Relaxed structures: SrCaZnP2

Films of SrCaZnP2 were cut with (010) or (100) faces. Each has the bulk's composition, and bare surfaces. Indices refer to the conventional cell of the ordered crystal (Cmc21). The in-plane lattice was held at the bulk's, and all atoms relaxed.

The (010) surface of SrCaZnP2 (Cmc21), 8.0 Å film, relaxed in HSE06 (VASP):
10
Lattice="6.9637 0 0 0 4.1591 0 0 0 19.5138" pbc="T T F"
Sr 6.918 2.08 6.673
P 3.974 2.08 7.067
Zn 4.606 0 8.03
P 0.203 0 8.7
Ca 2.251 2.08 9.332
Ca 5.733 2.08 10.182
P 3.685 0 10.814
Zn 1.125 0 11.484
P 0.492 2.08 12.447
Sr 3.436 2.08 12.841

The (010) surface of SrCaZnP2 (Cmc21), 8.0 Å film, relaxed in PBEsol (GPAW):
10
Lattice="6.8717 0 0 0 4.1161 0 0 0 19.5138" pbc="T T F"
Sr 6.831 2.058 6.704
P 3.926 2.058 7.107
Zn 4.537 0 8.118
P 0.204 0 8.742
Ca 2.218 2.058 9.331
Ca 5.654 2.058 10.182
P 3.64 0 10.772
Zn 1.101 0 11.396
P 0.49 2.058 12.407
Sr 3.395 2.058 12.81

The (010) surface of SrCaZnP2 (Cmc21), 8.0 Å film, relaxed in r2SCAN (VASP):
10
Lattice="6.9511 0 0 0 4.1509 0 0 0 19.5138" pbc="T T F"
Sr 6.925 2.075 6.656
P 3.961 2.075 7.077
Zn 4.607 0 8.019
P 0.192 0 8.697
Ca 2.235 2.075 9.34
Ca 5.711 2.075 10.174
P 3.667 0 10.817
Zn 1.132 0 11.495
P 0.486 2.075 12.437
Sr 3.449 2.075 12.858

The (100) surface of SrCaZnP2 (Cmc21), 8.2 Å film, relaxed in HSE06 (VASP):
40
Lattice="16.2092 0 0 0 6.9637 0 0 0 19.1728" pbc="T T F"
P 10.418 0.588 6.349
P 5.791 4.07 6.349
Sr 11.58 3.288 6.537
Sr 4.629 6.77 6.537
P 15.217 0.165 6.615
Zn 1.036 1.305 6.637
Ca 7.787 2.152 6.623
P 0.992 3.647 6.615
Zn 15.173 4.787 6.637
Ca 8.422 5.634 6.623
Sr 3.383 3.4 8.34
Sr 12.826 6.882 8.34
P 6.958 0.17 8.457
P 2.669 0.518 8.516
P 9.252 3.652 8.457
P 13.54 4 8.516
Zn 9.796 1.198 8.564
Zn 6.413 4.68 8.564
Ca 15.626 2.231 8.721
Ca 0.584 5.713 8.721
Ca 7.521 2.231 10.452
Ca 8.688 5.713 10.452
Zn 1.691 1.198 10.609
Zn 14.518 4.68 10.609
P 15.062 0.17 10.716
P 10.774 0.518 10.657
P 1.147 3.652 10.716
P 5.436 4 10.657
Sr 11.488 3.4 10.833
Sr 4.722 6.882 10.833
Zn 9.141 1.305 12.536
Zn 7.069 4.787 12.536
P 7.113 0.165 12.558
Ca 15.891 2.152 12.55
Sr 3.476 3.288 12.636
P 9.097 3.647 12.558
Ca 0.318 5.634 12.55
Sr 12.734 6.77 12.636
P 2.313 0.588 12.824
P 13.896 4.07 12.824

The (100) surface of SrCaZnP2 (Cmc21), 8.2 Å film, relaxed in PBEsol (GPAW):
40
Lattice="16.01 0 0 0 6.8717 0 0 0 19.1728" pbc="T T F"
P 10.309 0.58 6.351
P 5.701 4.015 6.351
Ca 7.691 2.114 6.581
Sr 11.447 3.274 6.571
Ca 8.319 5.55 6.581
Sr 4.563 6.71 6.571
P 15.048 0.165 6.655
Zn 1.076 1.271 6.739
P 0.962 3.601 6.655
Zn 14.933 4.706 6.739
P 6.913 0.16 8.446
Sr 3.349 3.383 8.354
P 9.096 3.596 8.446
Sr 12.661 6.818 8.354
Zn 9.601 1.146 8.538
Zn 6.409 4.582 8.538
P 2.64 0.528 8.566
P 13.37 3.964 8.566
Ca 15.428 2.197 8.745
Ca 0.582 5.632 8.745
Ca 7.423 2.197 10.427
Ca 8.587 5.632 10.427
P 10.645 0.528 10.607
Zn 1.596 1.146 10.634
P 5.365 3.964 10.607
Zn 14.414 4.582 10.634
P 14.918 0.16 10.727
P 1.091 3.596 10.727
Sr 11.354 3.383 10.818
Sr 4.656 6.818 10.818
Zn 9.081 1.271 12.434
Zn 6.928 4.706 12.434
P 7.043 0.165 12.518
P 8.967 3.601 12.518
Ca 15.696 2.114 12.592
Sr 3.442 3.274 12.602
Ca 0.314 5.55 12.592
Sr 12.568 6.71 12.602
P 2.304 0.58 12.822
P 13.706 4.015 12.822

The (100) surface of SrCaZnP2 (Cmc21), 8.2 Å film, relaxed in r2SCAN (VASP):
40
Lattice="16.1877 0 0 0 6.9511 0 0 0 19.1728" pbc="T T F"
P 10.418 0.567 6.348
P 5.769 4.042 6.348
Sr 11.636 3.28 6.484
Sr 4.552 6.755 6.484
P 15.221 0.167 6.643
Ca 7.782 2.125 6.628
P 0.967 3.643 6.643
Ca 8.405 5.6 6.628
Zn 1.037 1.315 6.71
Zn 15.151 4.79 6.71
Sr 3.367 3.39 8.347
Sr 12.821 6.865 8.347
P 6.875 0.15 8.42
P 9.313 3.626 8.42
P 2.648 0.517 8.541
Zn 9.888 1.252 8.537
P 13.54 3.993 8.541
Zn 6.3 4.727 8.537
Ca 15.62 2.225 8.794
Ca 0.567 5.701 8.794
Ca 7.527 2.225 10.379
Ca 8.661 5.701 10.379
P 10.742 0.517 10.632
Zn 1.794 1.252 10.636
P 5.446 3.993 10.632
Zn 14.394 4.727 10.636
P 14.969 0.15 10.753
Sr 11.461 3.39 10.826
P 1.219 3.626 10.753
Sr 4.727 6.865 10.826
P 7.127 0.167 12.53
Zn 9.131 1.315 12.463
Ca 15.876 2.125 12.545
P 9.061 3.643 12.53
Zn 7.057 4.79 12.463
Ca 0.312 5.6 12.545
Sr 3.542 3.28 12.689
Sr 12.645 6.755 12.689
P 2.324 0.567 12.825
P 13.863 4.042 12.825
